Relaxed structures: Ta2NbC3

In Ta2NbC3, a fraction x of the Nb atoms was replaced by Hf. Every composition used one cell of 12 atoms with 2 of these sites, and the atoms and the lattice relaxed.

Ta2NbC3 (Fmmm), relaxed in PBE (GPAW):
{"group": "Fmmm", "cell": {"a": 4.477, "b": 4.478, "c": 13.429}, "sites": [["C", "4a", 0, 0, 0], ["C", "8i", 0, 0, 0.3319], ["Nb", "4b", 0, 0, 0.5], ["Ta", "8i", 0, 0, 0.1644]]}
